Relaxed structures: SnSSe

In SnSSe, every Sn atom was replaced by Ti or Zr. Each began in the structure of SnSSe, and the atoms and the lattice relaxed within its symmetry.

SnSSe (P63mc), relaxed in vdW-DF-cx (SIESTA):
{"group": "P6_3mc", "cell": {"a": 3.796, "c": 11.724}, "sites": [["S", "2b", "1/3", "2/3", 0.2555], ["Se", "2a", 0, 0, 0.4903], ["Sn", "2b", "1/3", "2/3", 0.6293]]}

TiSSe (P63mc), relaxed in r2SCAN+D3(BJ) (VASP):
{"group": "P6_3mc", "cell": {"a": 3.465, "c": 11.937}, "sites": [["S", "2b", "1/3", "2/3", 0.2441], ["Se", "2a", 0, 0, 0.4986], ["Ti", "2b", "1/3", "2/3", 0.6323]]}

TiSSe (P63mc), relaxed in vdW-DF-cx (SIESTA):
{"group": "P6_3mc", "cell": {"a": 3.454, "c": 11.91}, "sites": [["S", "2b", "1/3", "2/3", 0.2463], ["Se", "2a", 0, 0, 0.4956], ["Ti", "2b", "1/3", "2/3", 0.6331]]}

ZrSSe (P63mc), relaxed in PBE+D3(BJ) (VASP):
{"group": "P6_3mc", "cell": {"a": 3.688, "c": 11.946}, "sites": [["S", "2b", "1/3", "2/3", 0.2493], ["Se", "2a", 0, 0, 0.4938], ["Zr", "2b", "1/3", "2/3", 0.6319]]}

ZrSSe (P63mc), relaxed in vdW-DF-cx (SIESTA):
{"group": "P6_3mc", "cell": {"a": 3.699, "c": 12.069}, "sites": [["S", "2b", "1/3", "2/3", 0.2481], ["Se", "2a", 0, 0, 0.4951], ["Zr", "2b", "1/3", "2/3", 0.6318]]}

TiSSe (P63mc), held on the lattice of SnSSe, relaxed in r2SCAN+D3(BJ) (VASP):
{"group": "P6_3mc", "cell": {"a": 3.743, "c": 12.136}, "sites": [["S", "2b", "1/3", "2/3", 0.2325], ["Se", "2a", 0, 0, 0.0094], ["Ti", "2b", "1/3", "2/3", 0.6332]]}

TiSSe (P63mc), held on the lattice of SnSSe, relaxed in PBE+D3(BJ) (VASP):
{"group": "P6_3mc", "cell": {"a": 3.754, "c": 11.781}, "sites": [["S", "2b", "1/3", "2/3", 0.2353], ["Se", "2a", 0, 0, 0.0053], ["Ti", "2b", "1/3", "2/3", 0.6345]]}

TiSSe (P63mc), held on the lattice of SnSSe, relaxed in vdW-DF-cx (SIESTA):
{"group": "P6_3mc", "cell": {"a": 3.796, "c": 11.742}, "sites": [["S", "2b", "1/3", "2/3", 0.2351], ["Se", "2a", 0, 0, 0.0052], ["Ti", "2b", "1/3", "2/3", 0.6347]]}
